Relaxed structures: SnSiGe2

In SnSiGe2, one Ge atom in 18 (next to 1 Ge and 3 Sn) was replaced by As or Sb. All runs used one cell of 36 atoms, in which the atoms and the lattice relaxed.

As substituting for Ge (next to 1 Ge and 3 Sn) in SnSiGe2 (P3m1), 1 in 18, relaxed in PBEsol (GPAW):
{"group": "R3m", "cell": {"a": 12.33, "c": 20.412}, "sites": [["As", "3a", 0, 0, 0.8632], ["Ge", "3a", 0, 0, 0.0747], ["Ge", "3a", 0, 0, 0.1958], ["Ge", "3a", 0, 0, 0.4085], ["Ge", "3a", 0, 0, 0.5294], ["Ge", "3a", 0, 0, 0.7397], ["Ge", "18c", 0.0002, 0.3341, 0.7412], ["Ge", "18c", 0.002, 0.3353, 0.8622], ["Si", "9b", 0.2214, 0.4429, 0.3733], ["Si", "9b", 0.2216, 0.1108, 0.0395], ["Si", "9b", 0.2218, 0.1109, 0.373], ["Sn", "9b", 0.2196, 0.4392, 0.5787], ["Sn", "9b", 0.2211, 0.1106, 0.2459], ["Sn", "9b", 0.2214, 0.1107, 0.5791]]}

Sb substituting for Ge (next to 1 Ge and 3 Sn) in SnSiGe2 (P3m1), 1 in 18, relaxed in PBEsol (GPAW):
{"group": "R3m", "cell": {"a": 12.376, "c": 20.489}, "sites": [["Ge", "3a", 0, 0, 0.0747], ["Ge", "3a", 0, 0, 0.1959], ["Ge", "3a", 0, 0, 0.4084], ["Ge", "3a", 0, 0, 0.5294], ["Ge", "3a", 0, 0, 0.7334], ["Ge", "18c", 0.0003, 0.3339, 0.0748], ["Ge", "18c", 0.0005, 0.3311, 0.1955], ["Sb", "3a", 0, 0, 0.863], ["Si", "9b", 0.2209, 0.4419, 0.3714], ["Si", "9b", 0.2218, 0.4436, 0.7079], ["Si", "9b", 0.2219, 0.1109, 0.3731], ["Sn", "9b", 0.2145, 0.429, 0.5816], ["Sn", "9b", 0.2213, 0.1107, 0.246], ["Sn", "9b", 0.2221, 0.4442, 0.2444]]}
